Relaxed structures: SbGaSe2Te

Sheets with different numbers of (0001) layers were taken from layered SbGaSe2Te, stacked as in the bulk. Each sheet stands free in vacuum, and its atoms and in-plane lattice relaxed.

SbGaSe2Te (R3m), relaxed in PBE+D3(BJ):
{"group": "R3m", "cell": {"a": 3.934, "c": 28.162}, "sites": [["Ga", "3a", 0, 0, 0.3937], ["Sb", "3a", 0, 0, 0.6012], ["Se", "3a", 0, 0, 0.0027], ["Se", "3a", 0, 0, 0.7707], ["Te", "3a", 0, 0, 0.2026]]}

A sheet of SbGaSe2Te (R3m), 1 layer, unstable to distortion according to a learned potential, relaxed in PBE+D3(BJ):
5
Lattice="3.9286 0 0 -1.9643 3.4023 0 0 0 19.6147" pbc="T T F"
Se 0 2.268 6.504
Ga 1.964 1.134 7.689
Se 0 0 9.395
Sb 0 2.268 11.268
Te 1.964 1.134 13.121

A sheet of SbGaSe2Te (R3m), 2 layers, relaxed in PBE+D3(BJ):
10
Lattice="3.9292 0 0 -1.9646 3.4028 0 0 0 28.9971" pbc="T T F"
Se 0 2.269 6.461
Ga 1.965 1.134 7.649
Se 0 0 9.349
Sb 0 2.269 11.232
Te 1.965 1.134 13.079
Se 0 0 15.926
Ga 0 2.269 17.135
Se 1.965 1.134 18.804
Sb 0 0 20.69
Te 0 2.269 22.541

A sheet of SbGaSe2Te (R3m), 3 layers, relaxed in PBE+D3(BJ):
15
Lattice="3.9308 0 0 -1.9654 3.4042 0 0 0 38.3795" pbc="T T F"
Se 0 2.269 6.464
Ga 1.965 1.135 7.651
Se 0 0 9.35
Sb 0 2.269 11.233
Te 1.965 1.135 13.078
Se 0 0 15.88
Ga 0 2.269 17.101
Se 1.965 1.135 18.741
Sb 0 0 20.648
Te 0 2.269 22.49
Se 1.965 1.135 25.314
Ga 0 0 26.528
Se 0 2.269 28.189
Sb 1.965 1.135 30.076
Te 0 0 31.926
